CuHgCl4 (P-4m2)

CuHgCl4 was built from CuZnCl4 (P-4m2; itself made from ZnCl2 by substitution) by replacing Zn by Hg.

GPAW relaxed the cell in PBE+D3(BJ), with GPAW's PBE PAW data sets, plane waves to 550 eV, Gaussian smearing of 0.1 eV, D3(BJ) dispersion. That geometry also served for r2SCAN (VASP) and PBE+D3 (Quantum ESPRESSO).

Computing times, on virtual CPUs of a shared server
Method | k-points | One run
PBE+D3(BJ) (GPAW) | 11×11×4 | 2.2 min on 8 CPUs
PBE+D3 (Quantum ESPRESSO) | 11×11×4 | not given
r2SCAN (VASP) | 11×11×4 | not given
One run is the wall time to compute the 6-atom cell from scratch, at fixed geometry with those k-points, plus any analysis of its bands, orbitals and charges, which differs between methods.

The cell's proportions changed by 27% as it relaxed. A machine-learned potential finds that this structure, once disturbed, distorts and gains at least 26 meV per atom. Relaxed with PBE+D3(BJ) (VASP) in place of PBE+D3(BJ) (GPAW), this cell has proportions that differ by 4%, so its geometry is uncertain. The density of states is a broadened average over interpolated bands, and can be 20% or more from the value at the Fermi level itself. The orbitals' densities at the program's own Fermi level add up to more than the PBE+D3(BJ) density of states. Two such values in three are over 10% too low, and some by half. PBE+D3(BJ) often misses the gap of magnetic compounds like this one. Bulk CuHgCl4 was computed with parallel spins. At its relaxed geometry under PBE+D3(BJ), one antiparallel start ends about 20 meV per magnetic atom higher, and no other order was tried. A review of the runs doubts the density of states, spin moment per atom and formation energy from PBE+D3 (Quantum ESPRESSO), as the run may have ended in a false, metastable or unconverged electronic or spin state.

{"space_group": "P-4m2 (No. 115)", "abc_angstrom": [4.057, 4.057, 9.297], "angles": [90, 90, 90], "sites": [["Cl", "2g", 0.5, 0, 0.1071], ["Cl", "2g", 0, 0.5, 0.3371], ["Cu", "1a", 0, 0, 0], ["Hg", "1c", 0.5, 0.5, 0.5]]}

Property | PBE+D3(BJ) | r2SCAN | PBE+D3
Formation energy (eV/atom) | −0.581 | n/a | n/a
Spin moment per atom (μB) | 0.17 | 0.17 | 0.00
Volume per atom (Å³) | 25.51 | n/a | n/a
Density of states at E_F (states/eV per atom) | 0.33 | 0.14 | 0.77

It has no band gap in PBE+D3(BJ), and the states at the Fermi level are mainly Cu d and Cl p.